Relaxed structures: Pb3Cd3S5Se

One point defect at a time was put into Pb3Cd3S5Se: S vacancy (site 1 of 5); Cd-on-Pb antisite (site 2 of 3); Se interstitial. The perfect cell has 24 atoms. Its lattice was held, and the atoms relaxed.

A neutral S vacancy (site 1 of 5) in Pb3Cd3S5Se (P1), 24-atom cell, relaxed in r2SCAN:
23
Lattice="-2.3533 -4.0558 6.6282 2.3534 -4.0573 -6.6291 8.2491 -2.0277 6.6325" pbc="T T T"
Pb 4.634 -4.071 -3.33
S 2.285 -4.02 -1.73
Se 6.07 -6.077 -1.437
Pb 3.429 -6.235 -0.09
Cd 10.494 -6.112 0.04
Cd 6.951 -4.022 0.255
S 8.291 -6.098 1.502
S 0.844 -2.014 1.647
S 0.922 -6.065 1.735
S 4.817 -4.094 1.74
Cd 9.396 -7.93 3.201
Cd 9.395 -4.214 3.194
Pb 5.944 -6.048 3.328
Pb 2.086 -4.048 3.506
S 7.512 -4.017 4.937
S 7.645 -8.23 5.009
Se 3.589 -6.061 5.138
Pb 1.008 -5.851 6.485
Cd 8.263 -6.12 6.552
Cd 4.723 -4.093 6.831
S 6.013 -6.114 8.013
S 2.447 -4.034 8.268
Pb 3.674 -6.125 9.936

A neutral S vacancy (site 1 of 5) in Pb3Cd3S5Se (P1), 24-atom cell, relaxed in PBEsol:
23
Lattice="-2.3276 -4.0188 6.5481 2.3281 -4.022 -6.5498 8.1418 -2.0093 6.5462" pbc="T T T"
Pb 4.621 -4.042 -3.286
S 2.232 -3.995 -1.71
Se 5.987 -6.038 -1.432
Pb 3.355 -6.154 -0.077
Cd 10.408 -6.031 0.008
Cd 6.852 -3.994 0.27
S 8.214 -6.01 1.47
S 0.869 -2.023 1.638
S 0.935 -6.027 1.663
S 4.64 -4.052 1.67
Cd 9.272 -7.882 3.148
Cd 9.301 -4.114 3.193
Pb 5.885 -5.997 3.281
Pb 2.065 -4.018 3.437
S 7.467 -8.128 4.899
S 7.367 -3.986 4.913
Se 3.576 -6.023 5.099
Pb 0.969 -5.834 6.422
Cd 8.151 -6.07 6.464
Cd 4.725 -4.046 6.729
S 5.96 -6.069 7.966
S 2.424 -4.006 8.157
Pb 3.609 -6.066 9.807

A neutral S vacancy (site 1 of 5) in Pb3Cd3S5Se (P1), 24-atom cell, relaxed in HSE06:
23
Lattice="-2.3556 -4.0597 6.6304 2.3555 -4.0609 -6.6312 8.2305 -2.0295 6.6254" pbc="T T T"
Pb 4.609 -4.066 -3.333
S 2.303 -4.025 -1.713
Se 6.068 -6.073 -1.432
Pb 3.443 -6.257 -0.096
Cd 6.916 -4.023 0.257
S 8.272 -6.114 1.49
S 4.776 -8.098 1.647
S 0.824 -2.005 1.631
S 0.91 -6.052 1.761
S 4.821 -4.096 1.768
Cd 9.398 -7.906 3.198
Cd 9.394 -4.248 3.186
Pb 5.935 -6.051 3.326
Pb 2.082 -4.049 3.511
S 7.526 -4.024 4.893
S 7.678 -8.251 5.004
Se 3.556 -6.056 5.109
Cd 8.234 -6.13 6.543
Pb 1.016 -5.853 6.491
Cd 8.106 -2.074 6.651
Cd 4.67 -4.099 6.847
S 5.965 -6.119 7.947
Pb 3.675 -6.134 9.938

A neutral Cd-on-Pb antisite (site 2 of 3) in Pb3Cd3S5Se (P1), 24-atom cell, relaxed in r2SCAN:
24
Lattice="-2.3533 -4.0558 6.6282 2.3534 -4.0573 -6.6291 8.2491 -2.0277 6.6325" pbc="T T T"
Cd 1.227 -5.996 -3.29
Pb 4.663 -4.063 -3.315
S 2.179 -4.006 -1.722
Se 6.06 -5.995 -1.387
Pb 3.438 -6.067 0.019
Pb 3.43 -2.014 0.023
S 8.384 -6.186 1.614
S 0.934 -6.111 1.619
S 0.963 -2.101 1.679
S 4.362 -4.038 1.839
Cd 2.125 -4.155 3.207
Pb 5.986 -6.052 3.299
S -0.065 -4.022 4.686
S 7.309 -8.141 5.008
Se 3.571 -5.95 5.064
S 7.286 -4.034 5.104
Cd 5.012 -8.096 6.524
Cd 8.235 -6.088 6.626
Cd 8.204 -2.048 6.65
Cd 4.871 -4.064 6.739
S 5.931 -6.258 8.076
S 2.465 -4.031 8.278
Cd 7.045 -8.087 9.938
Pb 3.625 -6.114 9.934

A neutral Cd-on-Pb antisite (site 2 of 3) in Pb3Cd3S5Se (P1), 24-atom cell, relaxed in PBEsol:
24
Lattice="-2.3276 -4.0188 6.5481 2.3281 -4.022 -6.5498 8.1418 -2.0093 6.5462" pbc="T T T"
Cd 1.197 -5.947 -3.258
Pb 4.619 -4.027 -3.28
S 2.139 -3.971 -1.708
Se 5.969 -5.97 -1.39
Pb 3.376 -6.011 0.012
Pb 3.374 -1.994 0.016
S 8.285 -6.106 1.57
S 0.919 -6.04 1.614
S 0.939 -2.092 1.669
S 4.332 -4.005 1.812
Cd 2.115 -4.105 3.186
Pb 5.924 -5.997 3.255
S -0.087 -3.989 4.652
S 7.219 -8.066 4.948
Se 3.526 -5.9 5.002
S 7.185 -4.001 5.04
Cd 4.925 -8.033 6.446
Cd 8.135 -6.039 6.54
Cd 8.13 -2.023 6.555
Cd 4.822 -4.029 6.652
S 5.858 -6.195 7.973
S 2.426 -3.995 8.16
Cd 6.942 -8.018 9.808
Pb 3.581 -6.057 9.804

A neutral Cd-on-Pb antisite (site 2 of 3) in Pb3Cd3S5Se (P1), 24-atom cell, relaxed in HSE06:
24
Lattice="-2.3556 -4.0597 6.6304 2.3555 -4.0609 -6.6312 8.2305 -2.0295 6.6254" pbc="T T T"
Cd 1.261 -5.978 -3.28
Pb 4.632 -4.075 -3.318
S 2.192 -4.008 -1.703
Se 6.062 -5.975 -1.36
Pb 3.433 -6.067 0.018
Cd 10.449 -6.129 0.043
Pb 3.43 -2.01 0.024
S 8.353 -6.355 1.615
S 0.906 -6.133 1.626
S 0.994 -2.058 1.627
S 4.765 -8.102 1.678
S 4.341 -4.03 1.85
Cd 2.123 -4.172 3.156
Cd -1.175 -5.997 3.341
Pb 5.978 -6.047 3.295
S 0.022 -3.969 4.639
S 7.308 -8.174 5.022
S 7.345 -4.046 5.022
Se 3.597 -5.932 5.066
Cd 4.992 -8.04 6.439
Cd 8.197 -6.09 6.612
Cd 4.754 -4.091 6.804
S 5.909 -6.32 8.06
Pb 3.608 -6.125 9.954

A neutral Se interstitial in Pb3Cd3S5Se (P1), 24-atom cell, relaxed in r2SCAN:
25
Lattice="-2.3533 -4.0558 6.6282 2.3534 -4.0573 -6.6291 8.2491 -2.0277 6.6325" pbc="T T T"
S 2.168 -4.064 -1.839
Pb 3.37 -6.061 -0.148
Pb 3.366 -2.05 -0.125
Se 7.107 -6.052 0.334
S 0.776 -6.004 1.284
S 0.919 -2.079 1.434
S 4.505 -4.018 1.492
S 8.784 -6.103 1.923
Pb 2.135 -8.107 2.967
Pb 5.885 -6.106 3.025
Pb 2.142 -4.078 3.011
Cd -1.156 -2.119 3.259
Se 3.241 -1.993 4.648
S -0.36 -4.068 4.739
S 7.172 -8.117 4.812
Se 3.534 -6.113 4.878
S 7.211 -4.088 4.965
Cd 5.115 -7.657 6.291
Cd 5.01 -4.472 6.305
Cd 8.263 -6.071 6.364
S 5.92 -6.065 8.133
S 2.284 -4.134 8.168
Pb 3.495 -6.087 9.793
Cd 7.077 -8.022 9.854
Cd 5.81 -6.071 13.052

A neutral Se interstitial in Pb3Cd3S5Se (P1), 24-atom cell, relaxed in PBEsol:
25
Lattice="-2.3276 -4.0188 6.5481 2.3281 -4.022 -6.5498 8.1418 -2.0093 6.5462" pbc="T T T"
S 2.163 -4.026 -1.836
Pb 3.319 -6.018 -0.129
Pb 3.335 -2.035 -0.128
Se 6.957 -5.96 0.229
S 0.748 -5.95 1.272
S 0.889 -2.06 1.396
S 4.465 -3.984 1.487
S 8.647 -6.04 1.884
Pb 2.114 -8.009 2.89
Pb 5.862 -6.04 2.985
Pb 2.105 -4.065 2.969
Cd -1.106 -2.082 3.216
Se 3.17 -1.964 4.57
S 7.124 -8.048 4.747
S -0.357 -4.041 4.702
Se 3.48 -6.08 4.784
S 7.072 -4.07 4.918
Cd 5.108 -7.541 6.216
Cd 8.165 -6.011 6.275
Cd 4.866 -4.447 6.309
S 2.316 -4.106 8.024
S 5.861 -6.01 8.083
Pb 3.451 -6.048 9.703
Cd 6.96 -7.967 9.754
Cd 5.703 -6.031 12.895

A neutral Se interstitial in Pb3Cd3S5Se (P1), 24-atom cell, relaxed in HSE06:
25
Lattice="-2.3556 -4.0597 6.6304 2.3555 -4.0609 -6.6312 8.2305 -2.0295 6.6254" pbc="T T T"
Pb 4.482 -4.071 -3.653
S 2.155 -4.063 -1.834
Pb 3.371 -6.058 -0.161
Pb 3.347 -2.06 -0.119
Se 7.124 -6.072 0.415
S 0.785 -6.01 1.275
S 0.918 -2.082 1.439
S 4.491 -4.032 1.486
S 8.799 -6.111 1.931
Pb 5.835 -6.121 3.043
Pb 2.143 -4.064 3.01
Se 3.257 -1.996 4.648
S -0.36 -4.073 4.732
S 7.138 -8.137 4.803
Se 3.507 -6.113 4.89
S 7.206 -4.074 4.95
Cd 5.073 -7.695 6.272
Cd 5.017 -4.458 6.256
Cd 8.237 -6.079 6.352
S 5.899 -6.072 8.089
S 2.24 -4.121 8.181
Cd 7.079 -8.011 9.828
Pb 3.483 -6.084 9.766
Cd 7.067 -4.163 9.89
Cd 5.806 -6.07 13.038
